Crystal record: TaNb2VO10 (Amm2)

The starting structure is that of Ta2O5 (I4/mmm), with 1/2 of the Ta replaced by Nb and 1/4 of the Ta replaced by V in one ordered arrangement.

VASP relaxed the cell in PBEsol, with PBE PAW potentials (O, V_sv, Nb_sv, Ta_pv), a 520 eV cutoff, Gaussian smearing of 0.02 eV. A copy was also relaxed with the machine-learned potential PET-OMat-S.

Computing times, on virtual CPUs of a shared server
Method | k-points | One run
PBEsol (VASP) | 4×5×5 | 4 min on 2 CPUs
PET-OMat-S | n/a | under 1 s on 1 CPU
One run is the wall time to compute the 14-atom cell from scratch, at fixed geometry with those k-points, plus any analysis of its bands, orbitals and charges, which differs between methods.

{"space_group": "Amm2 (No. 38)", "abc_angstrom": [7.01, 7.027, 9.256], "angles": [90, 90, 90], "sites": [["O", "2a", 0, 0, 0.9868], ["O", "4c", 0.2846, 0, 0.1846], ["O", "4d", 0, 0.2252, 0.2996], ["O", "2b", 0.5, 0, 0.5057], ["O", "4c", 0.2118, 0, 0.7038], ["O", "4e", 0.5, 0.2804, 0.3163], ["V", "2a", 0, 0, 0.7976], ["Nb", "2b", 0.5, 0, 0.7083], ["Nb", "2b", 0.5, 0, 0.2978], ["Ta", "2a", 0, 0, 0.1951]]}

Ta has 5 O at 1.85 to 2.00 Å; Nb has 5 O at 1.84 to 2.02 Å; V has 5 O at 1.72 to 1.93 Å.

Band gap (eV): PBEsol gives 1.83
Formation energy (eV/atom): PBEsol gives −2.608
Volume per atom (Å³): PBEsol gives 16.28, PET-OMat-S gives 17.03

In PBEsol the gap is indirect; the valence edge is mainly O p; the conduction edge is mainly V d and Nb d.

At 0 K, PET-OMat-S finds it unstable, with imaginary vibration at the zone centre (down to 71i cm⁻¹).